Orthorhombic Hf2ZrNi4Ge2Si2 from first principles

The starting structure is a calculated one from the Open Quantum Materials Database.

The DFT code relaxed the cell in r2SCAN, with the DFT code's soft PAW datasets, plane waves to 500 eV, Gaussian smearing of 0.1 eV. A copy was also relaxed with the hybrid HSE06 and PBEsol.

Computing times, on virtual CPUs of a shared AMD EPYC server
Method | k-points | One run
r2SCAN | 8×8×8 | 3.4 min on 1 CPU
PBEsol | 8×8×8 | 1.9 min on 1 CPU
r2SCAN+rVV10 | 8×8×8 | 66 s on 2 CPUs
HSE06 | 8×8×8 | 63 s on 16 CPUs
PBEsol+DMFT (w2dynamics) | 10×10×10 | not given
One run is the wall time to compute the 11-atom cell from scratch, at fixed geometry with those k-points, plus any analysis of its bands, orbitals and charges, which differs between methods. DMFT's k-points and times are for primitive cells, which can have fewer atoms, and one run covers its bands and all the iterations of its loop.

The properties listed below are for a state with no moment on Ni. HSE06 tends to make a metal's bands too wide and its moments too large, so a GGA is often nearer to measurement. The density of states is a broadened average over interpolated bands, and can be 20% or more from the value at the Fermi level itself.

data_Hf2ZrNi4Ge2Si2
_symmetry_space_group_name_H-M 'Immm'
_symmetry_Int_Tables_number 71
_cell_length_a 3.849
_cell_length_b 6.423
_cell_length_c 12.74
_cell_angle_alpha 90
_cell_angle_beta 90
_cell_angle_gamma 90
loop_
_atom_site_label
_atom_site_fract_x
_atom_site_fract_y
_atom_site_fract_z
Si1 0.5 0 0.214
Ni1 0 0.199 0.1811
Ge1 0 0.3012 0
Zr1 0.5 0 0
Hf1 0 0 0.3709

At 0 K, PBEsol finds no imaginary vibration at the zone centre.

Property | Method and value
Formation energy (eV/atom) | r2SCAN gives −0.841, HSE06 gives −0.870, PBEsol gives −0.887
Volume per atom (Å³) | r2SCAN gives 14.31, HSE06 gives 14.30, PBEsol gives 14.12
Bulk modulus (GPa) | r2SCAN gives 178, PBEsol gives 181
Density of states within 0.4 eV of E_F (states/eV per atom) | r2SCAN gives 0.35, HSE06 gives 0.25, PBEsol gives 0.37
Shear modulus (GPa) | r2SCAN gives 113, PBEsol gives 112
Debye temperature from elasticity (K) | r2SCAN gives 474, PBEsol gives 471

It has no band gap in r2SCAN. It has none in HSE06 either. Dynamical mean-field theory (PBEsol+DMFT in w2dynamics; U = 8.5 eV and J = 0.93 eV on Ni d) describes the paramagnet at 600 K. Such results depend on U and J. The paramagnet is a Fermi liquid. It has a mass enhancement of 1.2 and no large unscreened d moment.